Crystal record: TaNbCo4 (P-3m1)

The starting structure is that of TaCo2 (P6_3/mmc), with 1/2 of the Ta replaced by Nb in one ordered arrangement.

We optimised the atoms and lattice with plane-wave PBE in VASP, keeping the symmetry. We then ran SCAN (VASP) on the result. For comparison we relaxed it with the machine-learned potential MACE-MPA-0.

Computing times, on virtual CPUs of a shared server
Method | k-points | Work | Runs | Total CPU time
PBE (VASP) | 4×5×5 to 8×8×4 | 3 cells of 12 to 36 atoms, relaxed | 12 | 19 h
MACE-MPA-0 | n/a | 3 cells of 12 to 36 atoms, relaxed, some with phonons and elastic constants | 51 | 0.7 min
This crystal was computed as one of a series. A total includes any relaxation, mostly from another method's geometry, and further runs for band edges, spin states, other properties or references, whose cells and meshes can differ.

The density of states is a broadened average over interpolated bands, and can be 20% or more from the value at the Fermi level itself. The spins were started parallel, and another order may lie lower. The k-mesh alone can make changes of about 3% in the density of states, so its trend here is hardly resolved.

The crystal is trigonal (P-3m1). Its primitive cell in extended XYZ format, in Å:
12
Lattice="4.7671 0 0 -2.3835 4.1284 0 0 0 7.729" pbc="T T T"
Co 0 1.393 5.786
Co -1.177 3.432 5.786
Co 2.384 2.735 1.943
Co 1.206 0.696 1.943
Co 1.177 3.432 5.786
Co 0 0 3.865
Co 3.561 0.696 1.943
Co 0 0 0
Nb 2.384 1.376 7.242
Nb 0 2.752 0.487
Ta 2.384 1.376 4.37
Ta 0 2.752 3.359

Property | Method and value
Formation energy (eV/atom) | PBE gives −0.190, MACE-MPA-0 gives −0.194
Bulk modulus (GPa) | MACE-MPA-0 gives 215
Density of states within 0.4 eV of E_F (states/eV per atom) | PBE gives 1.47, SCAN gives 1.29

Local-orbital PBE in the program CP2K has no result, as it didn't converge within the allowed steps.

At 0 K, MACE-MPA-0 finds no imaginary vibration in a supercell of 48 atoms.